Relaxed structures from a DFT study of interstitial As in GeO2 (P3121)

They can include metastable forms and reference structures, such as a clean host or a free molecule. Learned potentials proposed many of the starting structures, and made any amorphous part.

A periodic cell (AsGe24O48, charge +3), relaxed in r2SCAN:
73
Lattice="-4.9875 -8.6387 0 -9.9751 0 0 0 0 -11.3487" pbc="T T T"
Ge -8.639 -6.264 -11.339
Ge -3.661 -6.285 -11.301
Ge -6.235 -1.889 -11.328
O -4.244 -4.665 -10.945
O -6.902 -0.324 -10.911
O -1.643 -0.009 -10.922
O -9.389 -4.738 -10.803
O -11.347 -3.197 -10.002
O -8.772 -7.235 -9.886
O -6.274 -2.93 -9.905
O -13.773 -7.229 -9.835
Ge -7.65 -8.524 -9.474
Ge -5.227 -4.285 -9.513
Ge -12.736 -8.586 -9.407
O -3.614 -1.315 -9.086
O -6.216 -5.64 -9.003
O -8.753 -1.308 -8.932
O -11.382 -5.55 -8.594
Ge -10.872 -3.896 -8.439
O -4.11 -3.929 -8.172
O -11.59 -8.324 -8.092
O -6.616 -8.266 -8.08
O -9.218 -3.857 -7.898
Ge -3.591 -2.34 -7.673
Ge -5.961 -6.693 -7.607
Ge -8.421 -2.319 -7.538
Ge -11.013 -6.821 -7.402
O -1.798 -2.736 -7.227
O -4.29 -6.941 -7.112
O -6.753 -2.611 -7.099
O -9.314 -7.053 -7.011
O -6.784 -6.01 -6.195
O -4.262 -1.711 -6.184
O -9.309 -1.62 -6.159
O -11.793 -6.182 -5.948
Ge -8.443 -6.265 -5.694
Ge -10.93 -2.007 -5.666
Ge -5.957 -1.921 -5.678
Ge -13.523 -6.301 -5.645
O -9.167 -4.738 -5.196
O -4.148 -4.7 -5.22
O -1.72 -0.495 -5.208
O -6.609 -0.356 -5.214
O -11.277 -3.143 -4.384
O -13.804 -7.377 -4.271
O -6.223 -2.99 -4.3
O -8.568 -7.231 -4.203
Ge -5.216 -4.363 -3.871
Ge -2.774 -0.088 -3.866
Ge -7.718 -0.047 -3.874
Ge -10.236 -4.473 -3.829
O -8.772 -1.409 -3.466
O -6.248 -5.721 -3.397
O -3.98 -1.254 -3.386
O -11.297 -5.739 -3.235
O -11.792 -8.397 -2.377
O -9.296 -3.994 -2.395
O -4.303 -3.972 -2.397
O -6.652 -8.324 -2.348
Ge -8.597 -2.409 -2.04
Ge -3.89 -2.327 -1.971
Ge -11.105 -6.867 -1.891
Ge -6.11 -6.577 -1.892
O -2.166 -2.297 -1.557
O -9.441 -7.044 -1.359
O -4.52 -7.049 -1.306
O -7.038 -2.706 -1.329
Ge -1.253 -0.917 -0.99
O -9.657 -1.687 -0.771
O -7.02 -5.88 -0.572
O -4.602 -1.59 -0.559
O -11.934 -6.093 -0.477
As -10.83 -4.017 -0.129

A periodic cell (AsGe24O48, atomic moments summing to 0.6 μB), relaxed in r2SCAN:
73
Lattice="-4.9875 -8.6387 0 -9.9751 0 0 0 0 -11.3487" pbc="T T T"
Ge -3.692 -6.29 -11.331
O -9.159 -4.51 -11.002
O -1.806 -0.159 -11.016
O -4.398 -4.713 -10.925
O -6.581 -0.255 -10.785
O -13.838 -7.423 -9.983
O -8.734 -7.115 -9.953
O -6.413 -2.946 -10.018
O -11.066 -2.623 -9.984
Ge -10.186 -4.133 -9.589
Ge -7.737 -8.508 -9.55
Ge -5.376 -4.261 -9.521
Ge -12.576 -8.555 -9.357
O -8.674 -1.318 -9.097
O -3.824 -1.179 -9.051
O -6.343 -5.623 -8.988
As -12.154 -5.229 -8.914
O -11.448 -6.908 -8.827
O -9.14 -3.906 -8.173
O -6.704 -8.256 -8.134
O -4.431 -3.755 -8.113
Ge -8.547 -2.333 -7.657
O -6.805 -0.334 -7.712
Ge -6.112 -6.689 -7.606
Ge -3.693 -2.228 -7.639
Ge -11.097 -7.471 -7.106
O -4.421 -6.866 -7.128
O -2.045 -2.601 -7.14
O -9.38 -7.223 -6.913
O -7.042 -2.852 -6.881
O -9.477 -1.594 -6.33
O -6.931 -6.029 -6.19
O -4.501 -1.582 -6.218
O -11.897 -6.262 -6.089
Ge -1.139 -1.899 -5.788
Ge -3.641 -6.26 -5.663
Ge -6.146 -1.932 -5.691
Ge -8.576 -6.286 -5.633
O -9.303 -4.734 -5.257
O -1.812 -0.353 -5.263
O -4.163 -4.65 -5.206
O -6.625 -0.291 -5.149
O -11.26 -2.948 -4.367
O -13.858 -7.338 -4.288
O -8.718 -7.244 -4.16
O -6.191 -2.913 -4.223
Ge -12.717 -8.582 -3.788
Ge -10.25 -4.285 -3.831
Ge -5.181 -4.278 -3.796
Ge -2.737 -0.014 -3.797
O -8.675 -1.38 -3.468
O -6.225 -5.63 -3.375
O -11.323 -5.565 -3.262
O -3.789 -1.325 -3.292
O -9.2 -3.91 -2.459
O -6.652 -8.285 -2.446
O -11.759 -8.197 -2.365
O -4.171 -3.958 -2.388
Ge -6.086 -6.688 -1.965
Ge -8.567 -2.338 -1.985
Ge -11.132 -6.627 -1.86
Ge -3.586 -2.377 -1.883
O -9.461 -6.884 -1.388
O -4.429 -6.948 -1.44
O -1.902 -2.558 -1.412
O -6.905 -2.516 -1.447
O -9.393 -1.454 -0.705
O -6.921 -5.938 -0.607
O -11.983 -5.98 -0.45
O -4.418 -1.712 -0.478
Ge -8.58 -6.123 -0.06
Ge -1.056 -1.692 -0.117
Ge -6.115 -1.843 -0.019

A periodic cell (AsGe24O48, charge +3), relaxed in HSE06:
73
Lattice="-4.9875 -8.6387 0 -9.9751 0 0 0 0 -11.3487" pbc="T T T"
O -9.305 -4.71 -10.997
O -4.347 -4.734 -10.919
O -6.586 -0.289 -10.928
O -1.813 -0.358 -10.792
O -13.719 -7.273 -9.987
O -8.821 -7.227 -9.976
O -11.249 -2.939 -9.999
O -6.385 -3.036 -9.906
Ge -10.236 -4.302 -9.607
Ge -7.839 -8.547 -9.471
Ge -12.524 -8.433 -9.541
Ge -5.143 -4.373 -9.447
O -8.354 -1.268 -9.075
O -11.244 -5.473 -8.864
O -3.824 -1.229 -8.907
O -6.311 -5.496 -8.837
Ge -7.645 -2.752 -8.555
O -9.101 -3.694 -8.37
O -11.54 -8.122 -8.165
O -4.096 -3.877 -8.171
O -6.764 -8.183 -8.091
As -10.533 -1.601 -7.684
Ge -3.602 -2.321 -7.571
Ge -11.001 -6.595 -7.547
Ge -6.115 -6.642 -7.522
O -4.447 -6.926 -7.141
O -9.346 -6.805 -7.094
O -6.716 -2.871 -7.135
O -1.925 -2.433 -7.029
O -11.911 -6.077 -6.16
O -9.594 -1.562 -6.202
O -6.897 -6.094 -6.085
O -4.407 -1.768 -6.146
Ge -13.576 -6.305 -5.737
Ge -6.052 -2.094 -5.705
Ge -8.559 -6.3 -5.624
O -6.807 -0.588 -5.278
O -4.261 -4.805 -5.191
O -9.203 -4.779 -5.101
O -1.581 -0.369 -4.759
Ge -10.387 -1.612 -4.639
O -13.773 -7.461 -4.428
O -8.842 -7.434 -4.335
O -6.292 -3.121 -4.335
O -11.135 -3.065 -4.121
Ge -7.697 -0.046 -3.909
Ge -5.278 -4.447 -3.823
Ge -10.225 -4.504 -3.734
Ge -2.865 -0.01 -3.611
O -8.935 -1.385 -3.444
O -11.303 -5.773 -3.291
O -6.314 -5.739 -3.301
O -3.903 -1.338 -3.199
O -11.833 -8.365 -2.442
O -9.209 -4.043 -2.374
O -4.3 -4.025 -2.438
O -6.945 -8.235 -2.183
Ge -11.182 -6.82 -1.902
Ge -6.194 -6.704 -1.86
Ge -8.751 -2.466 -1.887
Ge -3.709 -2.491 -1.91
O -9.533 -7.037 -1.403
O -4.542 -6.981 -1.398
O -2.058 -2.624 -1.388
O -7.09 -2.542 -1.4
O -12.004 -6.094 -0.551
O -9.592 -1.639 -0.633
O -7.024 -5.97 -0.514
O -4.522 -1.954 -0.443
Ge -8.674 -6.276 -0.092
Ge -3.686 -6.274 -0.075
Ge -6.188 -1.884 -0.08
Ge -1.254 -1.879 -0.05

A periodic cell (AsGe24O48, charge +5), relaxed in DD-RSH-CAM:
73
Lattice="-4.9875 -8.6387 0 -9.9751 0 0 0 0 -11.3487" pbc="T T T"
As -10.81 -7.126 -11.115
O -4.155 -4.864 -10.69
O -1.546 -0.689 -10.652
O -8.598 -4.686 -10.634
O -6.376 -0.099 -10.643
Ge -7.546 -6.004 -10.481
O -11.14 -3.448 -10.402
O -8.382 -7.435 -10.054
O -6.145 -2.956 -10.081
O -13.828 -7.513 -10.047
O -10.627 -6.185 -9.754
Ge -10.013 -4.475 -9.687
Ge -5.194 -4.266 -9.476
Ge -2.61 -0.229 -9.424
Ge -7.883 -0.057 -9.322
O -6.395 -5.616 -9.066
O -8.637 -1.539 -9.052
O -3.782 -1.359 -8.931
O -11.802 -8.288 -8.081
O -6.709 -8.262 -8.074
O -9.563 -4.007 -8.104
O -4.46 -3.877 -8.004
Ge -8.868 -2.505 -7.6
Ge -6.3 -6.712 -7.53
Ge -3.83 -2.343 -7.51
O -4.676 -6.644 -7.062
O -7.316 -2.78 -6.923
O -2.277 -2.571 -6.869
Ge -11.395 -7.604 -6.594
O -9.731 -7.273 -6.499
O -9.74 -1.597 -6.439
O -4.855 -1.582 -6.365
O -7.258 -6.085 -6.263
O -12.179 -6.187 -6.082
Ge -6.371 -2.015 -5.735
Ge -1.298 -1.816 -5.691
Ge -8.797 -6.2 -5.551
Ge -3.872 -6.072 -5.645
O -6.969 -0.292 -5.433
O -9.287 -4.633 -5.166
O -1.946 -0.284 -5.154
O -4.389 -4.543 -5.109
O -13.956 -7.228 -4.354
O -11.158 -2.784 -4.27
O -6.346 -2.814 -4.234
Ge -12.842 -8.419 -3.887
O -8.87 -7.156 -3.909
Ge -10.098 -4.014 -3.761
Ge -7.706 -8.593 -3.674
Ge -5.327 -4.117 -3.719
O -8.681 -1.108 -3.276
O -6.278 -5.471 -3.232
O -3.803 -1.149 -3.163
O -10.922 -5.399 -3.119
O -11.456 -8.104 -2.928
Ge -10.287 -6.904 -2.726
O -8.962 -3.673 -2.527
O -6.75 -8.074 -2.374
O -4.354 -3.727 -2.361
Ge -5.992 -6.598 -1.98
Ge -3.552 -2.292 -1.894
Ge -8.467 -2.156 -1.921
O -4.368 -6.906 -1.523
O -1.902 -2.505 -1.526
O -6.839 -2.088 -1.37
O -9.712 -7.158 -1.041
O -9.38 -1.704 -0.551
O -12.077 -6.418 -0.537
O -4.271 -1.626 -0.451
O -6.5 -5.998 -0.437
Ge -10.991 -2.09 -0.115
Ge -3.774 -6.387 -0.016
Ge -5.883 -1.848 -0.005

A periodic cell (AsGe24O48, charge +1), relaxed in DD-RSH-CAM:
73
Lattice="-4.9875 -8.6387 0 -9.9751 0 0 0 0 -11.3487" pbc="T T T"
Ge -8.542 -6.444 -11.316
Ge -3.643 -6.243 -11.335
Ge -10.984 -2.022 -11.334
O -9.002 -4.881 -10.776
O -6.741 -0.429 -10.76
O -4.289 -4.774 -10.704
O -1.564 -0.529 -10.719
O -6.547 -3.158 -10.332
O -8.634 -7.552 -9.991
O -13.763 -7.357 -10.037
O -10.981 -3.115 -9.984
Ge -5.542 -4.34 -9.621
Ge -12.758 -8.609 -9.456
Ge -9.934 -4.395 -9.452
Ge -2.544 -0.085 -9.396
O -10.932 -5.688 -8.929
O -6.406 -5.635 -8.935
O -8.737 -1.269 -8.89
O -3.363 -1.524 -8.812
O -4.841 -3.421 -8.287
Ge -2.629 -3.533 -8.174
As -5.053 -1.656 -8.202
O -11.87 -8.094 -8.068
O -9.121 -3.841 -8.051
O -6.646 -8.191 -8.039
Ge -11.093 -6.669 -7.527
Ge -6.168 -6.627 -7.535
Ge -8.66 -2.278 -7.5
O -4.522 -6.651 -7.074
O -9.543 -7.032 -6.903
O -1.942 -2.67 -6.861
O -7.057 -2.44 -6.923
O -4.688 -1.573 -6.501
O -12.018 -5.909 -6.29
O -7.058 -6.05 -6.195
O -9.514 -1.645 -6.162
Ge -3.634 -6.171 -5.681
Ge -8.647 -6.321 -5.611
Ge -1.126 -1.943 -5.57
Ge -6.139 -1.843 -5.578
O -9.305 -4.809 -5.145
O -4.207 -4.671 -5.092
O -1.795 -0.447 -5.088
O -6.693 -0.332 -5.015
O -13.722 -7.267 -4.373
O -6.145 -2.951 -4.29
O -8.695 -7.33 -4.225
O -11.146 -2.977 -4.197
Ge -10.182 -4.319 -3.752
Ge -7.698 -8.629 -3.716
Ge -12.745 -8.523 -3.739
Ge -5.177 -4.258 -3.735
O -8.797 -1.176 -3.294
O -6.198 -5.537 -3.215
O -11.174 -5.573 -3.15
O -3.705 -1.26 -3.13
O -9.112 -3.854 -2.49
O -6.661 -8.177 -2.426
O -4.229 -3.836 -2.367
O -11.838 -8.091 -2.349
Ge -8.595 -2.299 -2.012
Ge -6.068 -6.657 -1.917
Ge -11.127 -6.632 -1.801
Ge -3.614 -2.341 -1.797
O -6.937 -2.347 -1.592
O -4.449 -6.816 -1.387
O -9.534 -6.975 -1.258
O -2.011 -2.606 -1.242
O -9.403 -1.795 -0.579
O -6.944 -6.177 -0.517
O -11.993 -5.975 -0.463
O -4.521 -1.774 -0.438
Ge -6.207 -1.899 -0.119

A periodic cell (AsGe24O48, charge -1), relaxed in DD-RSH-CAM:
73
Lattice="-4.9875 -8.6387 0 -9.9751 0 0 0 0 -11.3487" pbc="T T T"
Ge -8.548 -6.402 -11.264
Ge -1.124 -1.933 -11.327
O -4.215 -4.706 -10.897
O -6.822 -0.327 -10.923
O -1.59 -0.425 -10.715
O -9.152 -4.906 -10.591
O -9.061 -7.823 -10.377
O -11.256 -3.13 -10.107
O -13.678 -7.259 -9.955
O -5.926 -2.708 -10.009
O -7.132 -6.619 -9.877
Ge -12.666 -8.567 -9.492
Ge -7.661 -8.45 -9.485
Ge -5.105 -4.156 -9.525
Ge -10.246 -4.317 -9.423
O -3.566 -1.237 -8.958
O -8.647 -1.228 -8.929
O -11.25 -5.575 -8.834
As -6.974 -5.309 -8.718
O -4.09 -3.801 -8.174
O -11.655 -8.183 -8.149
O -9.464 -3.679 -8.03
O -6.784 -8.335 -7.937
Ge -11.069 -6.689 -7.551
Ge -8.653 -2.253 -7.556
Ge -3.538 -2.272 -7.62
Ge -6.127 -6.893 -7.253
O -9.43 -6.828 -7.042
O -7.064 -2.609 -6.996
O -2.002 -2.599 -6.932
O -4.469 -7.092 -6.827
O -4.526 -1.689 -6.321
O -11.917 -6.176 -6.152
O -9.486 -1.595 -6.207
O -6.963 -6.393 -5.804
Ge -6.096 -1.969 -5.717
Ge -11.079 -1.918 -5.651
Ge -8.654 -6.369 -5.563
Ge -13.523 -6.343 -5.588
O -4.126 -4.788 -5.152
O -9.194 -4.827 -5.053
O -6.732 -0.49 -5.125
O -1.731 -0.421 -5.114
O -6.118 -3.054 -4.383
O -8.923 -7.507 -4.304
O -11.101 -2.986 -4.307
O -13.597 -7.335 -4.191
Ge -5.113 -4.323 -3.82
Ge -2.753 -0.009 -3.799
Ge -10.173 -4.305 -3.736
Ge -7.626 -0.02 -3.73
O -3.64 -1.4 -3.363
O -6.077 -5.634 -3.334
O -11.241 -5.541 -3.219
O -8.643 -1.276 -3.175
O -6.789 -8.148 -2.466
O -11.601 -8.183 -2.434
O -4.183 -3.875 -2.445
O -9.188 -3.844 -2.413
Ge -11.088 -6.633 -1.883
Ge -6.159 -6.634 -1.941
Ge -3.576 -2.352 -1.943
Ge -8.571 -2.358 -1.839
O -9.483 -6.703 -1.384
O -1.98 -2.512 -1.358
O -4.594 -6.939 -1.288
O -6.954 -2.54 -1.31
O -7.162 -5.842 -0.835
O -4.478 -1.556 -0.732
O -12.042 -6.054 -0.579
O -9.469 -1.776 -0.502
Ge -6.034 -1.766 -0.071
Ge -3.665 -6.262 -0.014

A periodic cell (AsGe24O48, charge +3), relaxed in r2SCAN:
73
Lattice="-4.9875 -8.6387 0 -9.9751 0 0 0 0 -11.3487" pbc="T T T"
Ge -8.664 -6.269 -11.342
Ge -3.682 -6.297 -11.303
Ge -6.226 -1.889 -11.329
O -6.675 -8.629 -10.948
O -4.233 -4.667 -10.945
O -6.877 -0.316 -10.912
O -9.44 -4.754 -10.818
O -11.359 -3.22 -9.982
O -8.779 -7.215 -9.87
O -6.25 -2.915 -9.897
O -13.774 -7.243 -9.836
Ge -7.659 -8.512 -9.474
Ge -5.21 -4.276 -9.511
Ge -12.723 -8.591 -9.412
O -3.61 -1.309 -9.078
O -6.204 -5.629 -9.007
O -8.735 -1.321 -8.949
O -11.386 -5.555 -8.565
Ge -10.871 -3.904 -8.414
O -4.085 -3.928 -8.178
O -11.58 -8.332 -8.092
O -6.608 -8.258 -8.091
O -9.213 -3.862 -7.891
Ge -3.577 -2.338 -7.668
Ge -5.955 -6.685 -7.614
Ge -8.416 -2.319 -7.542
Ge -11.007 -6.836 -7.384
O -1.79 -2.732 -7.218
O -4.284 -6.933 -7.122
O -6.75 -2.613 -7.1
O -9.305 -7.051 -7
O -6.777 -6 -6.2
O -4.255 -1.709 -6.184
O -9.305 -1.599 -6.173
O -11.787 -6.218 -5.924
Ge -8.433 -6.251 -5.688
Ge -10.916 -2.005 -5.663
Ge -5.95 -1.921 -5.682
Ge -13.523 -6.318 -5.642
O -9.156 -4.727 -5.176
O -4.125 -4.71 -5.214
O -1.716 -0.496 -5.207
O -6.598 -0.356 -5.213
O -11.272 -3.142 -4.385
O -13.828 -7.409 -4.284
O -6.207 -2.991 -4.305
O -8.554 -7.219 -4.199
Ge -5.199 -4.36 -3.875
Ge -7.728 -0.067 -3.885
Ge -2.77 -0.084 -3.865
Ge -10.237 -4.469 -3.815
O -8.743 -1.463 -3.498
O -6.245 -5.707 -3.406
O -3.988 -1.243 -3.396
O -11.296 -5.744 -3.23
O -11.829 -8.405 -2.372
O -6.657 -8.312 -2.356
O -9.337 -3.982 -2.356
O -4.288 -3.966 -2.401
Ge -8.607 -2.405 -2.025
Ge -3.875 -2.318 -1.986
Ge -11.118 -6.885 -1.895
Ge -6.133 -6.568 -1.902
O -2.144 -2.28 -1.588
O -9.458 -7.079 -1.354
O -4.546 -7.044 -1.309
O -7.051 -2.716 -1.31
Ge -1.248 -0.901 -0.996
O -9.626 -1.596 -0.782
O -7.055 -5.864 -0.593
O -4.594 -1.596 -0.57
O -11.948 -6.115 -0.473
As -10.9 -4.053 -0.119

A periodic cell (AsGe24O48, charge +2, atomic moments summing to 0.8 μB), relaxed in r2SCAN:
73
Lattice="-4.9875 -8.6387 0 -9.9751 0 0 0 0 -11.3487" pbc="T T T"
O -4.181 -4.812 -10.901
O -9.237 -4.658 -10.803
O -6.565 -0.369 -10.846
O -1.785 -0.327 -10.808
O -11.55 -3.049 -10.134
O -8.874 -7.253 -9.953
O -13.726 -7.448 -9.921
O -6.1 -3.011 -9.854
Ge -10.491 -4.352 -9.614
Ge -12.499 -8.602 -9.423
Ge -7.827 -8.56 -9.446
Ge -4.975 -4.4 -9.417
O -11.401 -5.674 -8.944
O -8.308 -1.491 -8.869
O -3.837 -1.269 -8.907
O -6.22 -5.507 -8.83
Ge -7.608 -3.22 -8.525
O -9.633 -3.484 -8.236
O -3.956 -3.956 -8.07
As -10.142 -1.665 -8.108
O -11.545 -8.259 -8.003
O -6.819 -8.151 -8.04
Ge -11.04 -6.651 -7.5
Ge -6.103 -6.65 -7.46
Ge -3.619 -2.318 -7.508
O -4.422 -6.977 -7.062
O -9.331 -6.687 -7.118
O -6.701 -2.931 -7.05
O -1.911 -2.429 -7.005
O -9.592 -1.516 -6.424
O -11.89 -6.032 -6.098
O -6.897 -5.972 -6.05
O -4.423 -1.723 -6.074
Ge -13.567 -6.31 -5.634
Ge -8.587 -6.169 -5.594
Ge -6.112 -2.048 -5.646
Ge -1.113 -1.816 -5.481
O -4.271 -4.752 -5.188
O -6.841 -0.501 -5.248
O -9.222 -4.602 -5.116
O -1.797 -0.274 -5.049
O -13.766 -7.38 -4.25
O -8.912 -7.28 -4.264
O -6.315 -3.056 -4.218
O -11.286 -2.973 -4.203
Ge -5.281 -4.412 -3.781
Ge -7.74 -0.084 -3.787
Ge -7.88 -8.587 -3.693
Ge -10.247 -4.32 -3.709
O -6.317 -5.734 -3.262
O -11.331 -5.632 -3.269
O -3.93 -1.316 -3.295
O -8.803 -1.391 -3.25
O -11.672 -8.344 -2.419
O -4.245 -4.032 -2.396
O -6.901 -8.279 -2.258
O -9.276 -3.98 -2.275
Ge -3.63 -2.448 -1.978
Ge -11.089 -6.757 -1.933
Ge -6.155 -6.745 -1.828
Ge -8.645 -2.407 -1.811
O -1.924 -2.547 -1.561
O -4.485 -7.089 -1.371
O -9.408 -6.924 -1.438
O -6.98 -2.695 -1.278
O -11.895 -6.155 -0.471
O -4.35 -1.856 -0.462
O -6.935 -5.989 -0.426
O -9.481 -1.726 -0.398
Ge -1.241 -1.877 -0.096
Ge -13.571 -6.414 -0.021
Ge -8.629 -6.227 -0.025
Ge -6.028 -1.949 -0.018

A periodic cell (AsGe24O48, atomic moments summing to 0.6 μB), relaxed in r2SCAN:
73
Lattice="-4.9875 -8.6387 0 -9.9751 0 0 0 0 -11.3487" pbc="T T T"
Ge -3.699 -6.294 -11.327
O -9.146 -4.495 -11.006
O -1.812 -0.146 -11.012
O -4.421 -4.723 -10.935
O -6.588 -0.258 -10.781
O -13.846 -7.417 -9.968
O -8.734 -7.1 -9.952
O -6.419 -2.949 -10.021
O -11.057 -2.605 -9.979
Ge -10.176 -4.119 -9.592
Ge -7.74 -8.495 -9.544
Ge -5.38 -4.26 -9.521
Ge -12.589 -8.562 -9.359
O -8.674 -1.329 -9.095
O -3.823 -1.171 -9.052
O -6.346 -5.617 -8.974
As -12.142 -5.209 -8.95
O -11.42 -6.884 -8.858
O -9.132 -3.914 -8.17
O -6.707 -8.25 -8.129
O -4.422 -3.75 -8.121
O -6.83 -0.296 -7.713
Ge -6.107 -6.687 -7.597
Ge -8.541 -2.341 -7.649
Ge -3.691 -2.223 -7.641
Ge -11.087 -7.435 -7.145
O -4.414 -6.868 -7.125
O -2.043 -2.598 -7.141
O -9.369 -7.214 -6.924
O -7.015 -2.837 -6.902
O -9.471 -1.612 -6.318
O -6.923 -6.031 -6.177
O -4.496 -1.578 -6.217
O -11.883 -6.254 -6.094
Ge -1.138 -1.906 -5.784
Ge -3.625 -6.264 -5.665
Ge -6.138 -1.934 -5.684
Ge -8.571 -6.288 -5.632
O -1.807 -0.358 -5.259
O -9.298 -4.737 -5.25
O -4.152 -4.653 -5.209
O -6.631 -0.307 -5.134
O -11.266 -2.957 -4.366
O -13.844 -7.332 -4.283
O -8.721 -7.253 -4.163
O -6.195 -2.935 -4.23
Ge -12.721 -8.593 -3.782
Ge -10.254 -4.292 -3.827
Ge -5.174 -4.292 -3.801
Ge -2.74 -0.022 -3.799
O -8.691 -1.384 -3.463
O -6.212 -5.647 -3.378
O -11.328 -5.573 -3.262
O -3.793 -1.334 -3.295
O -6.661 -8.294 -2.442
O -11.762 -8.208 -2.358
O -4.175 -3.964 -2.388
O -9.213 -3.913 -2.45
Ge -6.084 -6.699 -1.964
Ge -8.578 -2.34 -1.98
Ge -11.139 -6.635 -1.859
Ge -3.593 -2.382 -1.882
O -6.911 -2.51 -1.452
O -4.433 -6.974 -1.427
O -9.466 -6.879 -1.387
O -1.911 -2.557 -1.403
O -9.4 -1.446 -0.705
O -6.922 -5.939 -0.613
O -11.991 -5.986 -0.451
O -4.425 -1.715 -0.479
Ge -8.58 -6.115 -0.064
Ge -1.064 -1.679 -0.116
Ge -6.122 -1.844 -0.021

A periodic cell (AsGe24O48, charge +1), relaxed in DD-RSH-CAM:
73
Lattice="-4.9875 -8.6387 0 -9.9751 0 0 0 0 -11.3487" pbc="T T T"
Ge -13.532 -6.451 -11.315
Ge -8.636 -6.233 -11.336
Ge -6.002 -2.025 -11.33
O -4.026 -4.89 -10.776
O -1.765 -0.427 -10.757
O -9.285 -4.764 -10.707
O -6.543 -0.526 -10.719
O -11.556 -3.16 -10.344
O -13.623 -7.555 -9.988
O -8.783 -7.345 -10.035
O -5.992 -3.114 -9.973
Ge -10.543 -4.333 -9.629
Ge -7.778 -8.595 -9.454
Ge -4.936 -4.388 -9.444
Ge -7.527 -0.086 -9.397
O -5.948 -5.665 -8.907
O -11.398 -5.631 -8.938
O -3.759 -1.249 -8.877
O -8.343 -1.524 -8.815
O -9.851 -3.42 -8.291
Ge -7.614 -3.512 -8.193
As -10.04 -1.66 -8.205
O -6.888 -8.081 -8.068
O -4.102 -3.834 -8.056
O -11.621 -8.191 -8.044
Ge -6.106 -6.663 -7.519
Ge -11.15 -6.624 -7.542
Ge -3.667 -2.269 -7.494
O -9.505 -6.638 -7.078
O -4.555 -7.043 -6.904
O -6.853 -2.652 -6.906
O -2.053 -2.421 -6.932
O -9.672 -1.585 -6.501
O -7.024 -5.909 -6.273
O -12.043 -6.059 -6.198
O -4.486 -1.649 -6.131
Ge -8.619 -6.171 -5.679
Ge -13.63 -6.333 -5.613
Ge -6.087 -1.943 -5.573
Ge -1.146 -1.845 -5.569
O -4.318 -4.823 -5.149
O -9.185 -4.672 -5.079
O -6.781 -0.46 -5.09
O -1.697 -0.335 -5.005
O -8.74 -7.279 -4.382
O -11.135 -2.961 -4.289
O -13.678 -7.342 -4.228
O -6.169 -2.992 -4.215
Ge -5.2 -4.327 -3.761
Ge -7.762 -8.528 -3.738
Ge -10.166 -4.263 -3.729
Ge -7.694 -0.001 -3.716
O -3.821 -1.174 -3.292
O -11.189 -5.544 -3.218
O -6.193 -5.577 -3.149
O -8.691 -1.265 -3.127
O -4.13 -3.857 -2.501
O -11.646 -8.182 -2.428
O -9.228 -3.836 -2.356
O -6.861 -8.092 -2.345
Ge -3.615 -2.304 -2.017
Ge -11.059 -6.66 -1.917
Ge -6.145 -6.635 -1.799
Ge -8.61 -2.341 -1.788
O -1.956 -2.34 -1.599
O -9.439 -6.811 -1.387
O -4.551 -6.979 -1.258
O -7.008 -2.612 -1.233
O -4.42 -1.811 -0.578
O -11.936 -6.177 -0.519
O -7.007 -5.976 -0.458
O -9.522 -1.766 -0.436
Ge -1.234 -1.895 -0.122

A periodic cell (AsGe24O48, charge +4, atomic moments summing to 0.8 μB), relaxed in r2SCAN:
73
Lattice="-4.9875 -8.6387 0 -9.9751 0 0 0 0 -11.3487" pbc="T T T"
Ge -8.798 -6.329 -11.3
Ge -3.76 -6.197 -11.324
Ge -6.214 -1.839 -11.279
O -6.864 -8.47 -10.94
O -4.226 -4.557 -10.903
O -6.768 -0.223 -10.858
O -9.693 -4.884 -10.729
O -11.192 -2.975 -10.259
O -13.791 -7.175 -9.869
O -8.903 -7.199 -9.777
O -6.263 -2.856 -9.838
Ge -5.206 -4.204 -9.457
Ge -12.7 -8.476 -9.415
Ge -7.738 -8.463 -9.393
O -3.625 -1.306 -9.057
O -6.181 -5.595 -9.002
O -8.659 -1.225 -8.903
Ge -10.653 -3.778 -8.748
O -11.396 -5.35 -8.555
O -6.614 -8.222 -8.064
O -4.081 -3.928 -8.112
O -11.631 -8.143 -8.039
O -9.063 -3.81 -8.043
Ge -3.461 -2.36 -7.671
Ge -5.892 -6.667 -7.64
Ge -8.261 -2.293 -7.568
Ge -10.889 -6.67 -7.506
O -1.631 -2.651 -7.418
O -4.205 -6.934 -7.156
O -6.601 -2.6 -7.116
O -9.24 -7.009 -7.049
O -6.669 -6.031 -6.167
O -9.166 -1.737 -6.134
O -4.095 -1.742 -6.149
O -11.726 -6.098 -5.909
Ge -10.829 -2.093 -5.771
Ge -8.311 -6.363 -5.676
Ge -5.798 -1.968 -5.668
Ge -13.544 -6.436 -5.606
O -6.533 -0.444 -5.169
O -9.182 -4.922 -5.121
O -4.034 -4.837 -5.076
O -1.511 -0.596 -5.132
O -11.397 -3.353 -4.677
Ge -10.849 -5.017 -4.609
O -13.773 -7.595 -4.324
O -8.529 -7.432 -4.287
O -6.095 -3.034 -4.301
Ge -7.729 -0.297 -3.879
Ge -2.664 -0.229 -3.867
Ge -5.17 -4.426 -3.794
O -6.308 -5.72 -3.386
O -8.761 -1.666 -3.429
O -3.805 -1.437 -3.352
O -11.466 -5.782 -3.188
O -11.878 -8.529 -2.356
O -6.724 -8.338 -2.298
O -4.262 -4.053 -2.307
Ge -11.21 -6.983 -1.913
Ge -6.283 -6.556 -1.857
Ge -3.815 -2.418 -1.881
Ge -8.717 -2.287 -1.783
O -9.783 -3.733 -1.706
O -9.556 -7.103 -1.353
O -4.667 -6.932 -1.29
O -2.08 -2.35 -1.342
O -7.125 -2.676 -1.198
Ge -1.28 -0.826 -0.857
O -9.554 -1.145 -0.696
O -12.035 -6.078 -0.573
O -7.238 -5.81 -0.597
O -4.586 -1.6 -0.555
As -10.894 -4.038 -0.358
